Relaxed structures: In8Te2Se3S3

Biaxial strain was applied to In8Te2Se3S3 in the (001) plane. Positive strain is tensile. Indices refer to the conventional cell of the ordered crystal (Pm). The atoms and the rest of the lattice relaxed, so that the only stress is the imposed one.

In8Te2Se3S3 (Pm), +0.5% biaxial strain in the (001) plane, relaxed in PBE+D3(BJ) (GPAW):
{"group": "Pm", "cell": {"a": 7.004, "b": 4.061, "c": 16.709, "beta": 90.62}, "sites": [["In", "1a", 0.0032, 0, 0.4133], ["In", "1a", 0.0093, 0, 0.5807], ["In", "1a", 0.659, 0, 0.0824], ["In", "1a", 0.6636, 0, 0.9164], ["In", "1b", 0.174, 0.5, 0.9179], ["In", "1b", 0.1822, 0.5, 0.085], ["In", "1b", 0.4874, 0.5, 0.5805], ["In", "1b", 0.4891, 0.5, 0.4145], ["S", "1a", 0.3391, 0, 0.152], ["S", "1b", 0.1613, 0.5, 0.346], ["S", "1b", 0.1655, 0.5, 0.6482], ["Se", "1a", 0.3297, 0, 0.8383], ["Se", "1a", 0.6597, 0, 0.3404], ["Se", "1b", 0.8359, 0.5, 0.8434], ["Te", "1a", 0.6683, 0, 0.6692], ["Te", "1b", 0.8392, 0.5, 0.1717]]}

In8Te2Se3S3 (Pm), +1% biaxial strain in the (001) plane, relaxed in PBE+D3(BJ) (GPAW):
{"group": "Pm", "cell": {"a": 7.039, "b": 4.081, "c": 16.642, "beta": 90.6}, "sites": [["In", "1a", 0.0038, 0, 0.4128], ["In", "1a", 0.0099, 0, 0.5811], ["In", "1a", 0.6583, 0, 0.0828], ["In", "1a", 0.6635, 0, 0.9161], ["In", "1b", 0.1741, 0.5, 0.9175], ["In", "1b", 0.1824, 0.5, 0.0853], ["In", "1b", 0.4868, 0.5, 0.5808], ["In", "1b", 0.489, 0.5, 0.4142], ["S", "1a", 0.3387, 0, 0.1521], ["S", "1b", 0.1616, 0.5, 0.3459], ["S", "1b", 0.1654, 0.5, 0.6484], ["Se", "1a", 0.3298, 0, 0.8382], ["Se", "1a", 0.6601, 0, 0.3407], ["Se", "1b", 0.8359, 0.5, 0.8435], ["Te", "1a", 0.6684, 0, 0.669], ["Te", "1b", 0.839, 0.5, 0.1716]]}

In8Te2Se3S3 (Pm), +1.5% biaxial strain in the (001) plane, relaxed in PBE+D3(BJ) (GPAW):
{"group": "Pm", "cell": {"a": 7.074, "b": 4.102, "c": 16.571, "beta": 90.59}, "sites": [["In", "1a", 0.0045, 0, 0.4124], ["In", "1a", 0.0105, 0, 0.5815], ["In", "1a", 0.6574, 0, 0.0832], ["In", "1a", 0.6633, 0, 0.9158], ["In", "1b", 0.1741, 0.5, 0.917], ["In", "1b", 0.1825, 0.5, 0.0857], ["In", "1b", 0.4864, 0.5, 0.5812], ["In", "1b", 0.4891, 0.5, 0.4138], ["S", "1a", 0.3383, 0, 0.1523], ["S", "1b", 0.162, 0.5, 0.3457], ["S", "1b", 0.1654, 0.5, 0.6485], ["Se", "1a", 0.3298, 0, 0.8381], ["Se", "1a", 0.6606, 0, 0.3409], ["Se", "1b", 0.8359, 0.5, 0.8436], ["Te", "1a", 0.6685, 0, 0.6688], ["Te", "1b", 0.8386, 0.5, 0.1715]]}

In8Te2Se3S3 (Pm), +1.5% biaxial strain in the (001) plane, other dimensions held, relaxed in PBE+D3(BJ) (GPAW):
{"group": "Pm", "cell": {"a": 7.074, "b": 4.102, "c": 16.777, "beta": 90.65}, "sites": [["In", "1a", 0.003, 0, 0.4135], ["In", "1a", 0.0094, 0, 0.5808], ["In", "1a", 0.6591, 0, 0.0825], ["In", "1a", 0.6641, 0, 0.9167], ["In", "1b", 0.1736, 0.5, 0.9176], ["In", "1b", 0.1822, 0.5, 0.0845], ["In", "1b", 0.4872, 0.5, 0.5805], ["In", "1b", 0.489, 0.5, 0.4146], ["S", "1a", 0.3391, 0, 0.15], ["S", "1b", 0.1609, 0.5, 0.3478], ["S", "1b", 0.1657, 0.5, 0.6467], ["Se", "1a", 0.3303, 0, 0.8399], ["Se", "1a", 0.6598, 0, 0.3419], ["Se", "1b", 0.8353, 0.5, 0.8447], ["Te", "1a", 0.6682, 0, 0.6678], ["Te", "1b", 0.8396, 0.5, 0.1704]]}
